Crystal record: BaSrHf2Au4Bi4 (R3m)

BaSrHf2Au4Bi4 was derived from SrHfPt2Bi2 (R3m; itself made from DyPtBi by substitution) by replacing 50% of the Sr by Ba in an ordered pattern, then replacing Pt by Au.

Structure relaxed by PBEsol in the program VASP. Relaxed separately: the machine-learned potential PET-OMat-S.

Computing times, on virtual CPUs of a shared server
Method | k-points | One run
PBEsol (VASP) | 5×5×5 | 2.2 min on 4 CPUs
PET-OMat-S | n/a | under 1 s on 1 CPU
One run is the wall time to compute the 12-atom cell from scratch, at fixed geometry with those k-points, plus any analysis of its bands, orbitals and charges, which differs between methods.

The density of states is a broadened average over interpolated bands, and can be 20% or more from the value at the Fermi level itself.

The crystal is trigonal (R3m). Its primitive cell in POSCAR format:
BaSrHf2Au4Bi4
1.0
-4.6753 0 0
-2.3376 -4.0489 0
0 2.6993 17.8132
Ba Sr Hf Au Bi
1 1 2 4 4
Direct
0.6287 0.7426 0.1138
0.1283 0.7435 0.6152
0.8718 0.2564 0.3846
0.3754 0.2492 0.8738
0.6962 0.6077 0.9115
0.1921 0.6159 0.4238
0.9236 0.1527 0.2291
0.4278 0.1445 0.7167
0.0072 0.9856 0.9785
0.5032 0.9936 0.4904
0.7498 0.5003 0.7505
0.246 0.5081 0.2621

At 0 K, PET-OMat-S finds a vibration that is very soft or unstable.

Formation energy (eV/atom): PBEsol gives −0.380, PET-OMat-S gives −0.355
Volume per atom (Å³): PBEsol gives 28.10, PET-OMat-S gives 29.76
Density of states within 0.4 eV of E_F (states/eV per atom): PBEsol gives 0.49

It has no band gap in PBEsol.